Relaxed structures: SbPS

In SbPS, a fraction x of the Sb atoms was replaced by Bi. Every composition used one cell of 12 atoms with 4 of these sites, and the atoms and the lattice relaxed.

SbPS (P1), relaxed in HSE06+D3 (VASP):
12
Lattice="2.3394 5.5377 -0.0683 2.3381 -3.4491 -6.3275 -4.3973 2.1848 -6.3479" pbc="T T T"
P -1.611 2.114 -10.906
S 1.665 1.91 -9.249
Sb -1.456 0.347 -7.987
Sb 0.167 2.165 -6.368
Sb -4.37 2.213 -6.344
P -0.879 5.447 -6.257
P 1.319 -0.139 -6.213
P 0.588 5.515 -4.603
S -1.224 2.004 -4.367
S 3.314 1.956 -4.39
S 1.525 -0.226 -2.877
Sb 0.743 3.748 -1.684

SbPS (P1), relaxed in rVV10 (our DFT code):
12
Lattice="2.3954 5.6028 -0.2555 2.2777 -3.2218 -6.2256 -4.3826 2.3761 -6.4632" pbc="T T T"
Sb -2.069 -0.79 -12.612
P -1.581 2.498 -11.035
S 1.619 2.275 -9.361
Sb -1.436 0.577 -8.128
P -0.815 5.647 -6.536
Sb 0.181 2.434 -6.396
P 1.317 0.047 -6.289
P 0.669 5.723 -4.818
S -1.273 2.212 -4.363
S 3.254 2.215 -4.372
S 1.474 -0.103 -2.888
Sb 0.814 3.802 -1.912

SbPS (P1), relaxed in r2SCAN+rVV10 (our DFT code):
12
Lattice="2.2986 5.4893 -0.1246 2.3245 -3.366 -6.3247 -4.3457 2.2403 -6.3945" pbc="T T T"
P -1.58 2.193 -10.973
S 1.618 1.98 -9.319
Sb -1.428 0.411 -8.051
Sb 0.189 2.239 -6.394
Sb -4.295 2.297 -6.367
P -0.888 5.441 -6.358
P 1.298 -0.106 -6.26
P 0.58 5.501 -4.676
S 3.279 2.003 -4.407
S -1.205 2.062 -4.379
S 1.479 -0.202 -2.897
Sb 0.732 3.719 -1.754

BiSb3P4S4 (P1), relaxed in HSE06+D3 (VASP):
12
Lattice="2.3648 5.5954 -0.0773 2.332 -3.4555 -6.2914 -4.4325 2.2172 -6.34" pbc="T T T"
P -1.621 2.227 -10.862
S 1.633 1.919 -9.253
Sb -1.455 0.342 -7.974
Bi 2.381 -3.326 -6.288
Sb 0.145 2.182 -6.345
P -0.871 5.509 -6.278
P 1.348 -0.094 -6.179
P 0.585 5.555 -4.622
S -1.247 1.988 -4.346
S 3.262 2.036 -4.297
S 1.535 -0.282 -2.866
Sb 0.758 3.819 -1.703

BiSb3P4S4 (P1), relaxed in r2SCAN+rVV10 (our DFT code):
12
Lattice="2.3156 5.5372 -0.1321 2.3226 -3.3745 -6.2928 -4.3736 2.2697 -6.3836" pbc="T T T"
Bi -1.968 -0.947 -12.654
P -1.582 2.299 -10.926
S 1.585 1.979 -9.323
Sb -1.425 0.399 -8.038
Sb 0.17 2.251 -6.373
P -0.883 5.483 -6.374
P 1.327 -0.068 -6.225
P 0.572 5.529 -4.692
S -1.229 2.046 -4.363
S 3.23 2.075 -4.317
S 1.488 -0.254 -2.884
Sb 0.74 3.781 -1.77

BiSbP2S2 (P1), relaxed in HSE06+D3 (VASP):
12
Lattice="2.3962 5.6339 -0.0783 2.3238 -3.4582 -6.2688 -4.4646 2.2254 -6.3363" pbc="T T T"
P -1.651 2.218 -10.862
S 1.641 1.888 -9.232
Sb -1.472 0.377 -7.972
Bi 2.356 -3.35 -6.263
Bi 0.16 2.308 -6.336
P -0.834 5.562 -6.258
P 1.362 -0.097 -6.185
P 0.617 5.651 -4.598
S -1.327 2.046 -4.275
S 3.265 2.021 -4.28
S 1.513 -0.312 -2.89
Sb 0.797 3.81 -1.708

BiSbP2S2 (P1), relaxed in rVV10 (our DFT code):
12
Lattice="2.4206 5.6597 -0.2475 2.2949 -3.26 -6.2157 -4.4298 2.3926 -6.452" pbc="T T T"
Bi -2.085 -0.73 -12.614
P -1.592 2.542 -10.999
S 1.609 2.207 -9.367
Sb -1.443 0.556 -8.131
P -0.774 5.679 -6.517
Bi 0.192 2.534 -6.403
P 1.378 0.023 -6.275
P 0.686 5.805 -4.789
S -1.357 2.239 -4.301
S 3.216 2.242 -4.307
S 1.466 -0.189 -2.909
Sb 0.834 3.819 -1.921

BiSbP2S2 (P1), relaxed in r2SCAN+rVV10 (our DFT code):
12
Lattice="2.3398 5.5707 -0.1387 2.3175 -3.3727 -6.2658 -4.3992 2.2847 -6.3765" pbc="T T T"
Bi -2.017 -0.949 -12.619
P -1.608 2.297 -10.919
S 1.592 1.962 -9.296
Sb -1.439 0.439 -8.033
Bi 0.194 2.38 -6.367
P -0.847 5.534 -6.355
P 1.342 -0.08 -6.23
P 0.603 5.626 -4.667
S -1.301 2.107 -4.289
S 3.227 2.064 -4.303
S 1.463 -0.28 -2.906
Sb 0.772 3.768 -1.781

Bi3SbP4S4 (P1), relaxed in HSE06+D3 (VASP):
12
Lattice="2.3987 5.6149 -0.2148 2.2661 -3.2633 -6.1993 -4.4515 2.3643 -6.4457" pbc="T T T"
Bi -2.109 -0.786 -12.569
P -1.681 2.532 -10.967
S 1.567 2.262 -9.325
Bi -1.454 0.497 -8.107
P -0.88 5.649 -6.457
Sb 0.147 2.343 -6.349
P 1.311 0.059 -6.188
P 0.574 5.701 -4.794
S -1.307 2.12 -4.385
S 3.2 2.201 -4.302
S 1.5 -0.124 -2.863
Bi 0.826 3.825 -1.9

Bi3SbP4S4 (P1), relaxed in rVV10 (our DFT code):
12
Lattice="2.4499 5.6346 -0.3792 2.235 -3.0552 -6.1657 -4.4318 2.5095 -6.5806" pbc="T T T"
Bi -2.106 -0.421 -12.643
P -1.63 2.835 -11.133
S 1.555 2.594 -9.478
Bi -1.435 0.661 -8.279
P -0.806 5.738 -6.723
Sb 0.178 2.556 -6.442
P 1.322 0.187 -6.284
P 0.66 5.842 -4.991
S -1.335 2.31 -4.438
S 3.182 2.419 -4.35
S 1.462 0.02 -2.884
Bi 0.866 3.812 -2.105

Bi3SbP4S4 (P1), relaxed in r2SCAN+rVV10 (our DFT code):
12
Lattice="2.3458 5.5502 -0.2652 2.2573 -3.1881 -6.2112 -4.3888 2.4083 -6.4934" pbc="T T T"
Bi -2.02 -0.64 -12.619
P -1.644 2.587 -11.037
S 1.516 2.317 -9.398
Bi -1.416 0.538 -8.175
P -0.895 5.607 -6.554
Sb 0.175 2.401 -6.389
P 1.284 0.073 -6.24
P 0.556 5.665 -4.859
S -1.282 2.174 -4.409
S 3.169 2.233 -4.333
S 1.45 -0.095 -2.88
Bi 0.809 3.774 -1.963

BiPS (P1), relaxed in HSE06+D3 (VASP) (doubtful: the cells may differ in a second way, such as a distortion that only some of them made, so their differences needn't come from the stated change):
12
Lattice="2.1992 5.3603 -0.2844 2.3837 -3.1656 -6.1743 -4.422 2.4538 -6.4195" pbc="T T T"
P -1.684 2.513 -10.931
S 1.533 2.194 -9.283
Bi -1.334 0.61 -8.117
P -0.89 5.205 -6.551
P 1.413 -0.285 -6.287
Bi 0.134 2.649 -6.332
Bi 2.437 -2.841 -6.068
P 0.435 5.549 -4.776
S 3.044 2.124 -4.373
S -1.459 2.253 -4.353
S 1.452 -0.13 -2.844
Bi 0.785 3.646 -1.963

BiPS (P1), relaxed in rVV10 (our DFT code) (doubtful: it relaxed to a cell whose proportions differ from the given one's by over 8%):
12
Lattice="2.0417 5.5332 -0.3886 2.4169 -3.2334 -6.2384 -4.2756 2.7214 -6.5166" pbc="T T T"
Bi -1.73 -0.103 -12.635
P -1.586 2.853 -11.114
S 1.5 2.387 -9.455
Bi -1.192 0.714 -8.244
P -0.963 5.435 -6.766
Bi 0.22 2.92 -6.451
P 1.362 -0.309 -6.432
P 0.364 5.876 -4.931
S 2.916 2.257 -4.481
S -1.451 2.467 -4.426
S 1.408 -0.123 -2.883
Bi 0.758 3.736 -2.061

BiPS (P1), relaxed in r2SCAN+rVV10 (our DFT code) (doubtful: the cells may differ in a second way, such as a distortion that only some of them made, so their differences needn't come from the stated change):
12
Lattice="2.1086 5.4043 -0.3307 2.3553 -3.1686 -6.2031 -4.2812 2.544 -6.4605" pbc="T T T"
Bi -1.827 -0.267 -12.559
P -1.611 2.633 -11.011
S 1.487 2.28 -9.358
Bi -1.241 0.643 -8.162
P -0.917 5.27 -6.649
P 1.347 -0.288 -6.355
Bi 0.19 2.748 -6.392
P 0.406 5.648 -4.845
S 2.971 2.172 -4.419
S -1.401 2.326 -4.382
S 1.396 -0.109 -2.861
Bi 0.776 3.657 -1.996
